Crystal record: PtNi2Sn (Fm-3m)

PtNi2Sn was built from PdNi2Sn (Fm-3m; itself made from Ni2CuSn by substitution) by replacing Pd by Pt.

Structure relaxed by PBEsol in the program GPAW. Relaxed separately: the machine-learned potential SevenNet-l3i5 and PBE (VASP).

Computing times, on virtual CPUs of a shared server
Method | k-points | One run
PBEsol (GPAW) | 11×11×11 | 70 s on 2 CPUs
PBE (VASP) | 11×11×11 | not given
SevenNet-l3i5 | n/a | under 1 s on 1 CPU
One run is the wall time to compute the 4-atom cell from scratch, at fixed geometry with those k-points, plus any analysis of its bands, orbitals and charges, which differs between methods.

A machine-learned potential finds that this structure, once disturbed, distorts and gains at least 32 meV per atom. The density of states is a broadened average over interpolated bands, and can be 20% or more from the value at the Fermi level itself. The properties listed below are for a state with no moment on Ni. The Fermi velocity is from interpolated bands, which at times puts it 10 to 20% too low.

The crystal is cubic (Fm-3m). Its primitive cell in extended XYZ format, in Å:
4
Lattice="0 3.0141 3.0141 3.0141 0 3.0141 3.0141 3.0141 0" pbc="T T T"
Ni 1.507 1.507 1.507
Ni 4.521 4.521 4.521
Pt 0 0 0
Sn 3.014 3.014 3.014

Property | Method and value
Formation energy (eV/atom) | PBEsol gives −0.252, SevenNet-l3i5 gives −0.231, PBE gives −0.227
Volume per atom (Å³) | PBEsol gives 13.69, SevenNet-l3i5 gives 14.12, PBE gives 14.29
Density of states at E_F (states/eV per atom) | PBEsol gives 0.58, PBE gives 0.62
Mean Fermi velocity (10⁵ m/s) | PBEsol gives 5.7, PBE gives 5.5

It has no band gap in PBEsol, and the states at the Fermi level are mainly Ni d and Pt d.

At 0 K, SevenNet-l3i5 finds it unstable against strain.